Relaxed structures from a DFT study of As on O's site in HfSiO4 (I41/amd)

They can include metastable forms and reference structures, such as a clean host or a free molecule. Learned potentials proposed many of the starting structures, and made any amorphous part.

A periodic cell (AsHf16O63Si16, charge -1), relaxed in r2SCAN:
96
Lattice="6.5812 -6.5812 5.9708 6.5812 6.5812 5.9708 -6.5812 -6.5812 5.9708" pbc="T T T"
O 1.218 -1.774 2.636
O -1.286 -2.003 2.767
Si -0.013 -1.686 3.701
Hf 3.285 1.652 3.746
O 3.27 -2.829 4.104
O 3.286 -0.416 4.146
O -0.023 -0.416 4.736
O 0.07 -2.851 4.856
Si 3.299 -1.642 5.213
Hf -0.01 -4.918 5.252
O 4.41 -4.739 5.522
O -4.528 -4.949 5.616
O 2.043 -4.928 5.646
O 4.513 1.636 5.644
O -2.096 -4.934 5.655
O 2.086 1.625 5.676
O 2.092 -1.64 6.295
O 4.519 -1.649 6.29
Hf 6.662 4.686 6.62
Si -3.333 -4.939 6.714
Si 3.291 -4.935 6.709
Hf 0.013 -1.656 6.682
Hf 6.594 -1.618 6.696
Si 3.304 1.626 6.737
O -0.008 -6.15 7.144
O -0.006 -3.722 7.147
O 6.565 0.384 7.15
O 6.591 2.73 7.103
O 6.707 -3.55 7.191
As 5.946 -6.28 7.277
O 3.124 -6.152 7.793
O -3.338 -6.148 7.806
O -3.316 -3.715 7.78
O 3.324 -3.728 7.808
O 3.329 0.4 7.798
O 3.255 2.825 7.828
Hf 3.331 -8.259 8.197
Hf -3.305 -8.229 8.212
Si 0.001 -4.939 8.219
Hf 3.311 -1.655 8.204
Si 6.562 1.579 8.241
Si 6.577 -4.637 8.384
O -1.219 -8.229 8.62
O 1.227 -8.243 8.613
O -1.208 -1.675 8.589
O 1.234 -1.685 8.571
O 5.375 -1.637 8.662
O 7.825 -1.578 8.664
O -1.227 -4.956 9.282
O 1.21 -4.937 9.303
O 5.348 1.627 9.308
O 7.781 1.63 9.301
O 7.822 -4.735 9.416
O 5.375 -4.52 9.5
Si 0.021 -1.677 9.647
Si 0.008 -8.243 9.682
Hf 3.299 -4.928 9.708
Si 6.603 -1.601 9.73
Hf 3.274 1.644 9.713
Hf 9.849 1.659 9.712
O 3.201 -9.457 10.144
O 3.359 -7.014 10.091
O 3.251 -2.863 10.12
O 9.866 -2.864 10.081
O 3.3 -0.434 10.115
O 9.934 -0.43 10.16
O 0.01 -7.014 10.749
O 0.031 -2.932 10.697
O 0.052 -0.473 10.702
O 0.006 -9.432 10.775
O 6.574 -0.382 10.798
O 6.655 -2.778 10.86
Hf -0.023 -11.51 11.138
Si 3.297 -8.221 11.186
Hf -0.007 -4.993 11.171
Hf 6.582 -4.895 11.241
Si 9.889 -1.684 11.196
Si 3.322 -1.648 11.188
O 2.071 -4.97 11.603
O 4.497 -4.978 11.658
O 2.088 -8.16 12.272
O 4.517 -8.244 12.257
O 11.087 -1.886 12.257
O 2.11 -1.682 12.264
O 4.527 -1.645 12.272
O 8.673 -1.642 12.273
Si 3.272 -4.961 12.705
Hf 6.609 -1.627 12.697
O 6.583 -6.172 13.082
O 6.578 -3.729 13.11
O 3.267 -6.165 13.791
O 3.27 -3.73 13.762
Hf 3.297 -8.23 14.185
Si 6.581 -4.964 14.168
O 5.354 -4.96 15.225
O 7.81 -4.98 15.217

A periodic cell (AsHf16O63Si16, charge +1), relaxed in r2SCAN:
96
Lattice="6.5812 -6.5812 5.9708 6.5812 6.5812 5.9708 -6.5812 -6.5812 5.9708" pbc="T T T"
O 1.18 -1.687 2.606
O -1.28 -1.963 2.735
Si -0.02 -1.679 3.715
Hf 3.302 1.664 3.731
O 3.227 -2.825 4.106
O 3.299 -0.409 4.145
O -0.04 -0.4 4.732
O 0.067 -2.857 4.849
Si 3.291 -1.635 5.214
Hf -0.025 -4.921 5.257
O 4.469 -4.632 5.5
O -2.12 -4.92 5.643
O 2.092 1.627 5.649
O 4.522 1.639 5.638
O -4.581 -4.998 5.675
O 2.071 -5.006 5.699
O 4.514 -1.674 6.293
O 2.088 -1.634 6.302
Hf 6.648 4.63 6.63
Si -3.339 -4.928 6.723
Si 3.355 -4.842 6.652
Hf 0.007 -1.652 6.69
Hf 6.602 -1.615 6.693
Si 3.306 1.606 6.716
O -0.031 -6.148 7.125
O 0.004 -3.721 7.14
O 6.593 2.717 7.116
O 6.715 -3.589 7.15
O 6.563 0.373 7.15
As 5.818 -6.265 7.261
O 3.896 -6.164 7.58
O -3.326 -6.134 7.817
O 3.268 -3.764 7.844
O -3.31 -3.701 7.784
O 3.326 0.399 7.795
O 3.262 2.805 7.818
Hf 3.31 -8.357 8.202
Hf -3.299 -8.21 8.219
Si 0.017 -4.942 8.208
Hf 3.3 -1.641 8.209
Si 6.566 1.556 8.252
Si 6.535 -4.564 8.41
O -1.215 -8.232 8.614
O 1.233 -8.193 8.6
O -1.206 -1.669 8.596
O 1.236 -1.665 8.577
O 7.824 -1.584 8.648
O 5.375 -1.666 8.657
O 1.276 -5.024 9.237
O -1.192 -4.94 9.294
O 5.346 1.622 9.309
O 7.78 1.622 9.322
O 7.804 -4.799 9.361
O 5.336 -4.5 9.495
Si 0.011 -8.221 9.67
Si 0.027 -1.669 9.658
Si 6.608 -1.603 9.723
Hf 3.278 1.629 9.722
Hf 9.849 1.667 9.679
Hf 3.299 -4.863 9.815
O 3.336 -6.995 10.028
O 3.198 -9.454 10.137
O 9.853 -2.85 10.091
O 3.233 -2.837 10.147
O 3.298 -0.421 10.112
O 9.964 -0.404 10.163
O 0.069 -2.942 10.701
O 0.044 -0.47 10.732
O 0.034 -9.423 10.752
O -0.003 -7.013 10.757
O 6.683 -2.79 10.845
O 6.57 -0.389 10.797
Hf -0.035 -11.474 11.079
Si 3.292 -8.19 11.162
Hf -0.006 -5.006 11.171
Si 9.905 -1.659 11.191
Si 3.302 -1.614 11.206
Hf 6.597 -4.903 11.254
O 2.069 -4.952 11.613
O 4.496 -4.957 11.672
O 4.513 -8.207 12.237
O 11.122 -1.871 12.248
O 2.085 -8.14 12.251
O 2.083 -1.623 12.28
O 4.515 -1.634 12.278
O 8.714 -1.575 12.307
Si 3.267 -4.943 12.721
Hf 6.596 -1.623 12.679
O 6.598 -6.16 13.073
O 6.605 -3.715 13.103
O 3.259 -6.147 13.8
O 3.249 -3.709 13.768
Hf 3.301 -8.219 14.168
Si 6.592 -4.952 14.152
O 7.804 -4.964 15.229
O 5.36 -4.944 15.205

A periodic cell (AsHf16O63Si16, charge +3), relaxed in r2SCAN:
96
Lattice="6.5812 -6.5812 5.9708 6.5812 6.5812 5.9708 -6.5812 -6.5812 5.9708" pbc="T T T"
O 1.154 -1.594 2.555
O -1.267 -1.362 2.713
Si 0.049 -1.563 3.744
Hf 3.295 1.634 3.719
O 3.275 -0.462 4.133
O 3.319 -2.91 4.156
O -0.015 -2.82 4.75
O 0.046 -0.354 4.811
Hf -0.006 -4.903 5.224
Si 3.304 -1.676 5.22
O -4.513 -5.005 5.635
O 2.17 -4.963 5.625
O -2.073 -4.923 5.631
O 2.084 1.643 5.646
O 4.513 1.616 5.612
O 4.727 -5.015 5.821
O 2.086 -1.675 6.294
O 4.525 -1.702 6.302
Hf 6.697 4.652 6.516
Si -3.285 -4.944 6.715
Si 3.351 -4.876 6.692
Hf 0.007 -1.614 6.705
Hf 6.606 -1.635 6.716
Si 3.307 1.601 6.702
O 0.025 -6.12 7.093
O 6.691 -3.763 7.081
O 0.034 -3.695 7.106
O 6.576 0.38 7.136
O 6.549 2.772 7.117
As 5.531 -6.439 7.457
O 3.696 -6.228 7.694
O -3.306 -6.157 7.798
O 3.267 -3.776 7.843
O -3.294 -3.726 7.782
O 3.329 0.398 7.787
O 3.306 2.804 7.811
Hf 3.182 -8.382 8.222
Hf -3.274 -8.222 8.211
Si 0.017 -4.915 8.184
Hf 3.301 -1.647 8.198
Si 6.578 1.576 8.221
Si 6.485 -4.602 8.427
O -1.227 -8.197 8.607
O 1.198 -8.192 8.604
O 5.392 -1.713 8.631
O -1.208 -1.63 8.601
O 1.238 -1.594 8.583
O 7.813 -1.638 8.619
O 1.249 -5.001 9.248
O -1.2 -4.942 9.266
O 7.768 -4.882 9.329
O 5.37 1.644 9.292
O 7.795 1.638 9.293
O 5.308 -4.514 9.515
Si 0.024 -1.615 9.649
Hf 9.843 1.608 9.642
Si -0.022 -8.198 9.677
Si 6.611 -1.61 9.713
Hf 3.332 1.611 9.698
Hf 3.246 -4.866 9.848
O 3.294 -9.44 10.1
O 3.244 -6.988 10.08
O 9.847 -2.879 10.085
O 3.227 -2.834 10.127
O 3.34 -0.421 10.096
O 9.943 -0.436 10.158
O 0.017 -9.425 10.738
O 0.066 -2.909 10.668
O -0.011 -7.02 10.781
O 6.683 -2.789 10.836
O 0.045 -0.433 10.781
O 6.581 -0.375 10.764
Hf 0.11 -11.421 11.025
Hf -0.027 -5.009 11.15
Si 3.292 -8.198 11.177
Si 9.887 -1.694 11.192
Si 3.328 -1.617 11.184
Hf 6.588 -4.869 11.291
O 2.036 -4.919 11.633
O 4.476 -4.962 11.677
O 4.516 -8.194 12.246
O 2.077 -8.23 12.256
O 11.097 -1.878 12.273
O 2.108 -1.623 12.256
O 4.525 -1.642 12.27
O 8.687 -1.611 12.303
Si 3.249 -4.945 12.723
Hf 6.579 -1.599 12.66
O 6.572 -6.13 13.106
O 6.574 -3.681 13.116
O 3.239 -6.16 13.797
O 3.244 -3.717 13.781
Hf 3.303 -8.251 14.166
Si 6.569 -4.914 14.163
O 7.817 -4.904 15.216
O 5.37 -4.916 15.266

A periodic cell (AsHf16O63Si16, charge +2, atomic moments summing to 0.7 μB), relaxed in r2SCAN:
96
Lattice="6.5812 -6.5812 5.9708 6.5812 6.5812 5.9708 -6.5812 -6.5812 5.9708" pbc="T T T"
O 1.168 -1.633 2.591
O -1.279 -1.801 2.722
Si 0.001 -1.652 3.732
Hf 3.302 1.651 3.724
O 3.254 -2.859 4.132
O 3.29 -0.428 4.141
O 0.054 -2.85 4.827
O -0.025 -0.386 4.752
Hf -0.013 -4.916 5.249
Si 3.293 -1.648 5.219
O -2.104 -4.92 5.636
O 4.552 -4.765 5.572
O 2.091 1.626 5.639
O 4.522 1.633 5.629
O -4.56 -5.005 5.664
O 2.102 -4.997 5.681
O 4.517 -1.686 6.296
O 2.086 -1.643 6.305
Hf 6.657 4.631 6.593
Si -3.318 -4.936 6.72
Si 3.358 -4.85 6.663
Hf 0.006 -1.638 6.704
Hf 6.601 -1.615 6.691
Si 3.306 1.6 6.707
O -0.015 -6.136 7.114
O 0.017 -3.709 7.136
O 6.68 -3.657 7.091
O 6.567 0.375 7.148
O 6.592 2.734 7.118
As 5.721 -6.34 7.409
O 3.852 -6.189 7.621
O -3.312 -6.143 7.81
O 3.269 -3.771 7.844
O -3.305 -3.71 7.781
O 3.33 0.399 7.793
O 3.274 2.801 7.811
Hf 3.258 -8.374 8.206
Hf -3.291 -8.217 8.22
Si 0.018 -4.932 8.202
Hf 3.295 -1.642 8.207
Si 6.58 1.561 8.245
Si 6.512 -4.537 8.413
O -1.221 -8.219 8.608
O 1.221 -8.181 8.598
O 5.38 -1.692 8.644
O -1.208 -1.647 8.605
O 1.233 -1.623 8.595
O 7.813 -1.621 8.627
O 1.266 -5.018 9.245
O -1.194 -4.939 9.287
O 7.786 -4.824 9.331
O 5.361 1.642 9.303
O 7.793 1.62 9.317
O 5.324 -4.497 9.499
Si -0.001 -8.208 9.666
Si 0.019 -1.637 9.667
Si 6.607 -1.607 9.717
Hf 3.306 1.623 9.709
Hf 9.862 1.642 9.679
Hf 3.276 -4.862 9.834
O 3.312 -6.992 10.041
O 3.224 -9.452 10.124
O 9.846 -2.865 10.086
O 3.227 -2.834 10.14
O 3.314 -0.419 10.108
O 9.948 -0.422 10.156
O 0.036 -9.426 10.731
O 0.066 -2.923 10.695
O -0.011 -7.016 10.767
O 6.683 -2.792 10.838
O 0.022 -0.443 10.773
O 6.572 -0.386 10.782
Hf 0.031 -11.444 11.043
Si 3.293 -8.193 11.164
Hf -0.013 -5.007 11.165
Si 9.896 -1.675 11.188
Si 3.306 -1.614 11.2
Hf 6.595 -4.896 11.267
O 2.06 -4.943 11.623
O 4.491 -4.954 11.675
O 2.08 -8.168 12.249
O 4.515 -8.208 12.239
O 11.114 -1.87 12.25
O 2.085 -1.622 12.271
O 4.515 -1.638 12.275
O 8.705 -1.587 12.305
Si 3.265 -4.942 12.727
Hf 6.588 -1.613 12.671
O 6.597 -6.15 13.079
O 6.608 -3.699 13.102
O 3.259 -6.151 13.803
O 3.247 -3.711 13.777
Si 6.592 -4.937 14.146
Hf 3.302 -8.228 14.166
O 5.373 -4.929 15.215
O 7.808 -4.942 15.228

A periodic cell (AsHf16O63Si16, charge +5), relaxed in r2SCAN:
96
Lattice="6.5812 -6.5812 5.9708 6.5812 6.5812 5.9708 -6.5812 -6.5812 5.9708" pbc="T T T"
O 1.148 -1.618 2.571
O -1.289 -1.359 2.715
Si 0.03 -1.625 3.748
Hf 3.332 1.623 3.735
O 3.28 -2.907 4.136
O 3.27 -0.461 4.136
O -0.045 -2.894 4.727
O 0.041 -0.457 4.869
Hf -0.02 -4.932 5.206
Si 3.275 -1.679 5.215
O -2.076 -4.931 5.638
O 2.109 -4.944 5.584
O 4.527 1.615 5.627
O -4.525 -4.995 5.666
O 2.098 1.655 5.672
O 4.685 -4.973 5.904
O 2.058 -1.676 6.301
O 4.499 -1.698 6.284
Hf 6.743 4.714 6.59
Si -3.286 -4.949 6.735
Si 3.253 -4.821 6.67
Hf 6.592 -1.575 6.676
Si 3.333 1.61 6.721
Hf 0 -1.669 6.759
O 0.027 -6.119 7.124
O 0.021 -3.71 7.104
O 6.601 0.443 7.079
O 6.53 2.834 7.149
O 6.707 -3.696 7.196
As 5.292 -6.334 7.597
O 3.487 -6.206 7.7
O -3.24 -6.18 7.792
O -3.317 -3.734 7.816
O 3.187 -3.745 7.842
O 3.282 0.416 7.806
O 3.37 2.82 7.813
Hf -3.277 -8.227 8.225
Si -0.002 -4.902 8.2
Hf 3.277 -1.623 8.182
Si 6.573 1.593 8.21
Hf 3.152 -8.405 8.258
O 5.362 -1.516 8.54
O -1.225 -8.205 8.629
O 1.177 -8.212 8.643
O -1.201 -1.611 8.645
O 1.227 -1.592 8.638
O 7.821 -1.563 8.583
Si 6.719 -4.142 8.721
O 5.331 -5.108 8.96
O 7.828 -5.111 9.31
O 1.222 -4.977 9.272
O -1.199 -4.914 9.287
O 5.377 1.561 9.302
O 7.79 1.594 9.272
Si 6.571 -1.562 9.6
Hf 9.837 1.621 9.597
Si -0.04 -8.197 9.723
Si 0.018 -1.579 9.713
Hf 3.326 1.595 9.723
Hf 3.188 -4.89 9.78
O 3.292 -9.45 10.114
O 3.247 -7.003 10.082
O 6.507 -3.175 10.099
O 3.367 -2.862 10.098
O 9.882 -2.863 10.134
O 3.32 -0.436 10.12
O 9.905 -0.405 10.145
O 0.06 -2.863 10.747
O -0.004 -9.406 10.795
O -0.015 -6.988 10.778
O 6.599 -0.581 10.854
O 0.04 -0.403 10.874
Hf 0.095 -11.404 11.092
Si 3.298 -8.208 11.192
Hf -0.018 -4.967 11.17
Si 3.376 -1.653 11.181
Si 9.881 -1.641 11.204
Hf 6.675 -5.086 11.35
O 4.54 -4.951 11.536
O 2.085 -4.891 11.604
O 2.081 -8.217 12.259
O 4.523 -8.221 12.268
O 2.148 -1.675 12.257
O 4.581 -1.696 12.26
O 8.656 -1.706 12.299
O 11.123 -1.613 12.321
Si 3.337 -4.934 12.656
Hf 6.571 -1.555 12.785
O 6.586 -3.692 13.031
O 6.591 -6.13 13.153
O 3.332 -6.146 13.741
O 3.314 -3.724 13.742
Hf 3.32 -8.234 14.17
Si 6.575 -4.867 14.183
O 7.81 -4.841 15.247
O 5.382 -4.878 15.293

A periodic cell (AsHf16O63Si16, charge +4, atomic moments summing to 0.7 μB), relaxed in r2SCAN:
96
Lattice="6.5812 -6.5812 5.9708 6.5812 6.5812 5.9708 -6.5812 -6.5812 5.9708" pbc="T T T"
O 1.214 -1.672 2.599
O -1.214 -1.434 2.692
Hf 3.328 1.628 3.74
Si 0.077 -1.653 3.753
O 3.307 -2.885 4.13
O 3.285 -0.45 4.137
O -0.029 -2.903 4.749
O 0.065 -0.472 4.861
Hf -0.021 -4.939 5.206
Si 3.292 -1.668 5.216
O -2.093 -4.928 5.636
O 2.064 -4.882 5.571
O 4.522 1.632 5.636
O -4.552 -4.982 5.668
O 2.09 1.66 5.67
O 4.571 -4.98 5.788
O 2.071 -1.669 6.297
O 4.514 -1.661 6.283
Hf 6.784 4.714 6.603
Si -3.307 -4.948 6.73
Si 3.198 -4.878 6.701
Hf 6.597 -1.576 6.675
Si 3.322 1.638 6.727
Hf 0.013 -1.676 6.76
O 0.012 -6.124 7.136
O 0.003 -3.711 7.112
O 6.6 0.442 7.077
O 6.546 2.827 7.146
O 6.65 -3.701 7.206
As 5.376 -6.384 7.609
O -3.248 -6.182 7.783
O 3.058 -6.141 7.777
O -3.323 -3.731 7.812
O 3.255 -3.713 7.813
O 3.277 0.435 7.807
O 3.353 2.854 7.811
Hf 3.17 -8.321 8.246
Hf -3.254 -8.233 8.221
Si -0.016 -4.902 8.208
Hf 3.292 -1.624 8.18
Si 6.579 1.591 8.21
O 5.372 -1.494 8.543
O -1.209 -8.21 8.63
O 1.185 -8.24 8.647
O -1.194 -1.612 8.647
O 1.234 -1.605 8.635
O 7.827 -1.557 8.572
Si 6.7 -4.16 8.728
O 5.373 -5.143 9.054
O 7.848 -5.089 9.305
O -1.216 -4.922 9.289
O 1.183 -4.913 9.306
O 5.377 1.569 9.299
O 7.795 1.587 9.268
Si 6.585 -1.561 9.596
Hf 9.85 1.633 9.645
Si -0.027 -8.209 9.726
Hf 3.18 -4.916 9.721
Si 0.025 -1.586 9.713
Hf 3.313 1.613 9.715
O 3.307 -9.443 10.105
O 3.291 -7.013 10.09
O 6.52 -3.164 10.096
O 3.376 -2.869 10.087
O 9.9 -2.859 10.133
O 3.328 -0.432 10.119
O 9.89 -0.411 10.143
O -0.009 -9.414 10.803
O 0.002 -6.99 10.772
O 0.054 -2.857 10.756
O 6.612 -0.581 10.853
O 0.051 -0.403 10.857
Hf 0.042 -11.425 11.1
Si 3.316 -8.219 11.195
Hf -0.016 -4.959 11.174
Si 3.396 -1.66 11.168
Si 9.889 -1.639 11.208
Hf 6.653 -5.093 11.329
O 4.539 -4.956 11.542
O 2.088 -4.91 11.597
O 4.601 -1.701 12.249
O 2.09 -8.22 12.252
O 4.535 -8.227 12.274
O 2.172 -1.677 12.251
O 8.652 -1.727 12.281
O 11.128 -1.601 12.325
Si 3.334 -4.939 12.657
Hf 6.591 -1.56 12.785
O 6.587 -3.697 13.022
O 6.595 -6.136 13.142
O 3.337 -6.147 13.748
O 3.317 -3.727 13.744
Hf 3.327 -8.226 14.173
Si 6.583 -4.872 14.172
O 5.385 -4.879 15.275
O 7.801 -4.849 15.251

A periodic cell (AsHf16O63Si16, charge +5), relaxed in r2SCAN:
96
Lattice="6.5812 -6.5812 5.9708 6.5812 6.5812 5.9708 -6.5812 -6.5812 5.9708" pbc="T T T"
O 1.15 -1.633 2.559
O -1.258 -1.362 2.721
Hf 3.379 1.597 3.749
Si 0.06 -1.655 3.753
O 3.241 -2.892 4.121
O 3.256 -0.464 4.128
O -0.046 -2.9 4.745
O 0.095 -0.466 4.84
Hf -0.019 -4.926 5.223
Si 3.254 -1.681 5.205
O 2.084 -4.97 5.64
O -2.094 -4.925 5.63
O 2.087 1.645 5.643
O 4.535 1.587 5.645
O -4.561 -4.999 5.666
O 4.592 -4.893 5.664
O 2.055 -1.691 6.306
O 4.485 -1.685 6.263
Hf 6.53 -1.588 6.605
Hf 6.681 4.715 6.599
Si -3.309 -4.959 6.72
Si 3.308 -4.835 6.65
Hf 0.007 -1.654 6.743
Si 3.306 1.607 6.711
O 0 -6.126 7.126
O 0.016 -3.703 7.112
O 6.666 0.401 7.114
O 6.536 2.811 7.146
O 6.601 -3.721 7.191
O 3.606 -6.182 7.693
O -3.234 -6.179 7.789
O -3.355 -3.728 7.795
O 3.275 -3.75 7.829
O 3.261 0.411 7.798
O 3.351 2.821 7.806
As 5.432 -6.21 7.898
Hf 3.175 -8.383 8.229
Hf -3.288 -8.238 8.207
Si 0.016 -4.904 8.197
Hf 3.255 -1.63 8.184
Si 6.589 1.58 8.223
O 5.347 -1.44 8.527
O -1.228 -8.221 8.611
O 1.182 -8.204 8.62
O 7.748 -1.992 8.634
O -1.192 -1.617 8.638
O 1.22 -1.589 8.634
Si 7.189 -3.677 8.682
O 5.327 -5.175 9.252
O 1.244 -4.981 9.261
O 7.891 -4.96 9.276
O -1.177 -4.904 9.293
O 5.374 1.56 9.296
O 7.794 1.594 9.302
Si -0.035 -8.201 9.693
Si 0.022 -1.588 9.719
Si 6.455 -1.56 9.66
Hf 3.309 1.602 9.711
Hf 9.866 1.622 9.66
Hf 3.218 -4.887 9.8
O 3.279 -9.446 10.106
O 3.223 -7.013 10.079
O 3.34 -2.851 10.097
O 9.91 -2.889 10.122
O 9.865 -0.456 10.116
O 3.3 -0.43 10.117
O 6.429 -3.141 10.176
O 0.062 -2.871 10.748
O -0.004 -9.407 10.769
O -0.033 -6.993 10.76
O 6.634 -0.538 10.839
O 0.013 -0.415 10.874
Hf 0.042 -11.429 11.059
Si 3.269 -8.212 11.193
Hf 6.615 -5.067 11.241
Hf -0.001 -4.966 11.173
Si 9.895 -1.674 11.205
Si 3.342 -1.644 11.183
O 4.511 -4.961 11.596
O 2.073 -4.899 11.615
O 4.575 -1.688 12.234
O 2.06 -8.215 12.285
O 4.511 -8.214 12.263
O 2.12 -1.67 12.261
O 8.661 -1.699 12.292
O 11.127 -1.685 12.303
Si 3.302 -4.946 12.694
Hf 6.573 -1.571 12.777
O 6.594 -3.691 12.989
O 6.587 -6.135 13.094
O 3.28 -6.167 13.77
O 3.293 -3.732 13.766
Si 6.587 -4.878 14.125
Hf 3.386 -8.233 14.171
O 5.384 -4.893 15.224
O 7.797 -4.857 15.224

A periodic cell (AsHf16O63Si16, charge +5), relaxed in r2SCAN:
96
Lattice="6.5812 -6.5812 5.9708 6.5812 6.5812 5.9708 -6.5812 -6.5812 5.9708" pbc="T T T"
As 1.221 0.351 1.712
O -1.142 -1.629 2.562
O 1.278 -1.331 2.709
Si -0.032 -1.619 3.743
Hf 3.383 1.699 3.809
O 3.301 -2.862 4.138
O 3.347 -0.421 4.112
O 0.058 -2.879 4.73
O -0.055 -0.436 4.843
Hf 0.023 -4.919 5.203
Si 3.305 -1.625 5.223
O -2.098 -4.956 5.596
O 2.079 -4.942 5.626
O 2.058 1.607 5.573
O 4.504 1.684 5.63
O 4.531 -4.992 5.66
O -4.651 -4.965 5.832
O 2.074 -1.635 6.295
O 4.518 -1.64 6.307
Hf 6.611 -1.608 6.636
Hf 6.464 4.71 6.593
Si 3.288 -4.96 6.724
Si -3.261 -4.822 6.662
Hf 0.013 -1.656 6.747
Si 3.261 1.627 6.691
O -0.018 -6.119 7.113
O -0.015 -3.704 7.102
O 6.516 -3.736 7.127
O 6.516 0.396 7.113
O 6.638 2.811 7.136
O -3.539 -6.178 7.721
O 3.253 -6.186 7.787
O -3.197 -3.737 7.829
O 3.286 -3.74 7.8
O 3.293 0.413 7.777
O 3.267 2.842 7.772
Hf -3.167 -8.388 8.245
Hf 3.289 -8.237 8.208
Si -0.004 -4.903 8.192
Hf 3.251 -1.683 8.202
Si 6.586 1.579 8.21
O 7.829 -1.502 8.535
O -1.178 -8.197 8.624
O 1.23 -8.201 8.61
O 5.438 -1.984 8.616
O -1.206 -1.589 8.63
O 1.214 -1.614 8.64
Si 6.332 -3.917 8.714
O 7.77 -5.018 8.992
O -1.231 -4.98 9.262
O 5.299 -4.966 9.315
O 1.186 -4.921 9.287
O 5.374 1.606 9.279
O 7.789 1.561 9.295
Si 6.672 -1.591 9.639
Hf 3.322 1.613 9.608
Si 0.041 -8.192 9.697
Hf 3.232 -4.965 9.706
Si -0.004 -1.585 9.713
Hf 9.846 1.6 9.718
O 3.319 -9.488 10.096
O 3.332 -7.046 10.096
O 3.249 -2.883 10.135
O 9.827 -2.857 10.094
O 3.319 -0.444 10.113
O 9.868 -0.433 10.115
O 6.79 -3.156 10.222
O -0.049 -2.87 10.743
O 0.014 -9.407 10.762
O 0.024 -6.997 10.772
O 6.535 -0.55 10.823
O -0.025 -0.41 10.871
Hf -0.079 -11.413 11.082
Si 3.326 -8.263 11.174
Hf 0.01 -4.973 11.166
Si 3.282 -1.66 11.202
Si 9.817 -1.649 11.179
Hf 6.502 -5.059 11.317
O 2.047 -4.99 11.606
O 4.484 -4.927 11.643
O 2.101 -8.277 12.24
O 8.592 -1.683 12.239
O 4.538 -8.256 12.265
O 4.511 -1.707 12.294
O 11.039 -1.68 12.259
O 2.046 -1.632 12.307
Si 3.252 -4.97 12.691
Hf 6.596 -1.56 12.771
O 6.584 -3.689 13.028
O 6.58 -6.129 13.13
O 3.306 -6.163 13.777
O 3.209 -3.755 13.781
Hf 3.336 -8.201 14.151
Si 6.59 -4.874 14.167
O 5.359 -4.847 15.236
O 7.788 -4.896 15.272

A periodic cell (AsHf16O63Si16, charge +4, atomic moments summing to 0.7 μB), relaxed in r2SCAN:
96
Lattice="6.5812 -6.5812 5.9708 6.5812 6.5812 5.9708 -6.5812 -6.5812 5.9708" pbc="T T T"
O 1.195 -1.648 2.594
O -1.217 -1.756 2.658
Si 0.015 -1.696 3.721
Hf 3.344 1.605 3.742
O 3.302 -2.921 4.119
O 3.268 -0.473 4.117
O 0.046 -2.894 4.802
O -0.017 -0.45 4.775
Hf -0.001 -4.92 5.212
Si 3.267 -1.69 5.195
O 2.158 -4.935 5.527
O -4.485 -4.989 5.636
O -2.048 -4.939 5.628
O 4.526 1.601 5.633
O 2.086 1.625 5.667
O 4.711 -5.068 6.095
O 4.49 -1.701 6.263
O 2.053 -1.641 6.284
Hf 6.552 -1.599 6.602
Si -3.259 -4.962 6.717
Hf 0.005 -1.668 6.736
Si 3.318 1.624 6.72
Hf 6.631 4.722 6.678
Si 3.167 -4.906 6.753
O 0.044 -6.125 7.117
O 0.03 -3.714 7.118
O 6.749 -3.656 7.091
O 6.631 0.382 7.116
O 6.567 2.78 7.096
As 5.572 -5.989 7.495
O -3.25 -6.184 7.78
O 3.15 -6.153 7.813
O -3.284 -3.741 7.788
O 3.149 -3.698 7.801
O 3.294 0.422 7.802
O 3.333 2.84 7.798
Hf 3.264 -8.308 8.223
Hf -3.285 -8.237 8.188
Si -0.001 -4.914 8.202
Hf 3.242 -1.621 8.19
Si 6.567 1.579 8.194
O 5.336 -1.523 8.543
O -1.215 -8.201 8.598
O 1.207 -8.223 8.613
O 7.715 -2.011 8.641
O -1.208 -1.619 8.644
O 1.201 -1.587 8.64
Si 6.902 -3.805 8.705
O 5.422 -4.847 8.875
O -1.206 -4.935 9.277
O 1.192 -4.931 9.305
O 7.871 -4.919 9.311
O 5.38 1.589 9.292
O 7.786 1.598 9.251
Hf 9.816 1.616 9.55
Si -0.013 -8.204 9.675
Hf 3.197 -4.919 9.709
Si 0.001 -1.588 9.735
Si 6.474 -1.575 9.668
Hf 3.324 1.621 9.692
O 3.26 -9.459 10.118
O 3.332 -7.022 10.089
O 3.32 -2.866 10.088
O 9.908 -2.885 10.108
O 3.296 -0.433 10.116
O 9.839 -0.44 10.085
O 6.409 -3.12 10.287
O -0.016 -9.417 10.745
O -0.008 -7 10.751
O 0.014 -2.858 10.771
O 6.623 -0.511 10.82
O 0.017 -0.403 10.879
Hf 0.143 -11.424 11.102
Si 3.299 -8.228 11.192
Hf -0.006 -4.956 11.159
Si 3.322 -1.659 11.179
Si 9.86 -1.663 11.178
Hf 6.648 -5.075 11.284
O 4.534 -4.97 11.499
O 2.086 -4.939 11.572
O 4.564 -1.681 12.23
O 8.625 -1.725 12.247
O 4.524 -8.261 12.274
O 2.082 -8.199 12.278
O 2.101 -1.681 12.264
O 11.083 -1.628 12.274
Si 3.333 -4.962 12.615
Hf 6.589 -1.586 12.772
O 6.557 -3.713 13.039
O 6.559 -6.143 13.117
O 3.313 -6.172 13.713
O 3.32 -3.752 13.709
Hf 3.354 -8.27 14.165
Si 6.553 -4.899 14.176
O 7.799 -4.888 15.23
O 5.364 -4.919 15.31
